Relaxed structures: GaAlO3

One point defect at a time was put into GaAlO3: Ga vacancy; Al-on-Ga antisite. The perfect cell has 40 atoms. Its lattice was held, and the atoms relaxed.

A neutral Ga vacancy in GaAlO3 (R3c), 40-atom cell, spin-polarized, relaxed in PBEsol (VASP):
{"group": "R3", "cell": {"a": 9.78, "c": 13.202}, "sites": [["Al", "3a", 0, 0, 0.1493], ["Al", "3a", 0, 0, 0.6644], ["Al", "9b", 0.1664, 0.3412, 0.4825], ["Al", "9b", 0.1679, 0.3363, 0.9826], ["Ga", "3a", 0, 0, 0.3605], ["Ga", "9b", 0.1662, 0.831, 0.1918], ["Ga", "9b", 0.1681, 0.8303, 0.6947], ["O", "9b", 0.0169, 0.3449, 0.5776], ["O", "9b", 0.0193, 0.8462, 0.5797], ["O", "9b", 0.0201, 0.6746, 0.0825], ["O", "9b", 0.0228, 0.1763, 0.0783], ["O", "9b", 0.1397, 0.6825, 0.5835], ["O", "9b", 0.1546, 0.1469, 0.2468], ["O", "9b", 0.1572, 0.4803, 0.0805], ["O", "9b", 0.1628, 0.0071, 0.7419]]}

A neutral Al-on-Ga antisite in GaAlO3 (R3c), 40-atom cell, relaxed in PBEsol (VASP):
{"group": "R3", "cell": {"a": 9.78, "c": 13.202}, "sites": [["Al", "3a", 0, 0, 0.1499], ["Al", "3a", 0, 0, 0.6485], ["Al", "3a", 0, 0, 0.853], ["Al", "9b", 0.0024, 0.5018, 0.6487], ["Al", "9b", 0.1672, 0.8321, 0.4832], ["Ga", "3a", 0, 0, 0.3594], ["Ga", "9b", 0.0002, 0.4998, 0.8585], ["Ga", "9b", 0.1662, 0.3335, 0.6921], ["O", "9b", 0.0188, 0.6768, 0.0801], ["O", "9b", 0.0193, 0.177, 0.0813], ["O", "9b", 0.0194, 0.3418, 0.5814], ["O", "9b", 0.0196, 0.8419, 0.5809], ["O", "9b", 0.153, 0.0075, 0.7494], ["O", "9b", 0.1566, 0.4803, 0.0809], ["O", "9b", 0.1574, 0.1475, 0.2473], ["O", "9b", 0.1636, 0.6761, 0.5792]]}
